Relaxed structures: V3W3Cr2

The outermost plane of V on both faces of a (010) film of V3W3Cr2 was replaced by Nb, Mo or Ta. The film has 32 atoms in its cell. They relaxed, at the in-plane lattice that an earlier step gave it.

A (010) film of V3W3Cr2, about 8 Å thick ({110} on the underlying tetragonal axes), relaxed in PBEsol:
32
Lattice="12.0392 0 0 0 4.2164 0 0 0 19.4056" pbc="T T F"
W 4.451 0 6.505
W 7.588 0 6.505
W 0 2.108 6.522
V 6.02 2.108 6.529
V 1.545 0 6.637
V 10.495 0 6.637
Cr 3.037 2.108 6.657
Cr 9.002 2.108 6.657
Cr 3.005 0 8.624
W 6.02 0 8.589
Cr 9.034 0 8.624
V 4.475 2.108 8.598
V 7.565 2.108 8.598
V 0 0 8.662
W 1.551 2.108 8.656
W 10.489 2.108 8.656
W 4.469 0 10.75
W 7.57 0 10.75
V 6.02 2.108 10.744
V 1.545 0 10.807
V 10.494 0 10.807
W 0 2.108 10.817
Cr 3.015 2.108 10.781
Cr 9.024 2.108 10.781
Cr 2.982 0 12.749
Cr 9.057 0 12.749
V 4.475 2.108 12.769
V 7.564 2.108 12.769
V 0 0 12.876
W 6.02 0 12.884
W 1.568 2.108 12.9
W 10.471 2.108 12.9

A (010) film of V3W3Cr2, about 8 Å thick ({110} on the underlying tetragonal axes), with Nb for the outermost V, relaxed in PBEsol:
32
Lattice="12.0392 0 0 0 4.2164 0 0 0 19.3971" pbc="T T F"
Nb 6.02 2.108 6.289
Nb 1.579 0 6.362
Nb 10.461 0 6.362
W 4.437 0 6.531
W 7.602 0 6.531
W 0 2.108 6.47
Cr 3.081 2.108 6.638
Cr 8.959 2.108 6.638
V 0 0 8.631
Cr 3.013 0 8.64
W 6.02 0 8.611
Cr 9.027 0 8.64
W 1.55 2.108 8.619
V 4.476 2.108 8.628
V 7.563 2.108 8.628
W 10.489 2.108 8.619
V 1.543 0 10.769
W 4.469 0 10.778
W 7.57 0 10.778
V 10.496 0 10.769
W 0 2.108 10.786
Cr 3.007 2.108 10.757
V 6.02 2.108 10.767
Cr 9.032 2.108 10.757
Cr 2.939 0 12.76
Cr 9.1 0 12.76
W 6.02 0 12.927
W 1.583 2.108 12.866
W 10.456 2.108 12.866
Nb 4.441 2.108 13.035
Nb 7.598 2.108 13.035
Nb 0 0 13.108

A (010) film of V3W3Cr2, about 8 Å thick ({110} on the underlying tetragonal axes), with Mo for the outermost V, relaxed in PBEsol:
32
Lattice="12.0392 0 0 0 4.2164 0 0 0 19.3971" pbc="T T F"
Mo 1.562 0 6.498
W 4.449 0 6.508
W 7.59 0 6.508
Mo 10.478 0 6.498
W 0 2.108 6.476
Mo 6.02 2.108 6.463
Cr 3.029 2.108 6.648
Cr 9.01 2.108 6.648
V 0 0 8.616
Cr 3.011 0 8.638
W 6.02 0 8.615
Cr 9.028 0 8.638
W 1.552 2.108 8.636
V 4.479 2.108 8.613
V 7.561 2.108 8.613
W 10.487 2.108 8.636
V 1.541 0 10.784
W 4.468 0 10.762
W 7.571 0 10.762
V 10.498 0 10.784
W 0 2.108 10.782
Cr 3.009 2.108 10.759
V 6.02 2.108 10.781
Cr 9.031 2.108 10.759
Cr 2.99 0 12.75
Cr 9.049 0 12.75
Mo 0 0 12.935
W 6.02 0 12.921
W 1.57 2.108 12.889
Mo 4.458 2.108 12.899
Mo 7.581 2.108 12.899
W 10.469 2.108 12.889

A (010) film of V3W3Cr2, about 8 Å thick ({110} on the underlying tetragonal axes), with Ta for the outermost V, relaxed in PBEsol:
32
Lattice="12.0392 0 0 0 4.2164 0 0 0 19.3971" pbc="T T F"
Ta 6.02 2.108 6.321
Ta 1.575 0 6.393
Ta 10.464 0 6.393
W 4.43 0 6.513
W 7.61 0 6.513
W 0 2.108 6.459
Cr 3.087 2.108 6.632
Cr 8.952 2.108 6.632
V 0 0 8.643
Cr 3.012 0 8.64
W 6.02 0 8.603
Cr 9.027 0 8.64
W 1.551 2.108 8.618
V 4.48 2.108 8.629
V 7.559 2.108 8.629
W 10.488 2.108 8.618
V 1.54 0 10.768
W 4.469 0 10.779
W 7.57 0 10.779
V 10.499 0 10.768
W 0 2.108 10.794
Cr 3.007 2.108 10.757
V 6.02 2.108 10.754
Cr 9.032 2.108 10.757
Cr 2.932 0 12.765
Cr 9.107 0 12.765
W 6.02 0 12.939
W 1.59 2.108 12.884
W 10.449 2.108 12.884
Ta 4.444 2.108 13.004
Ta 7.595 2.108 13.004
Ta 0 0 13.076
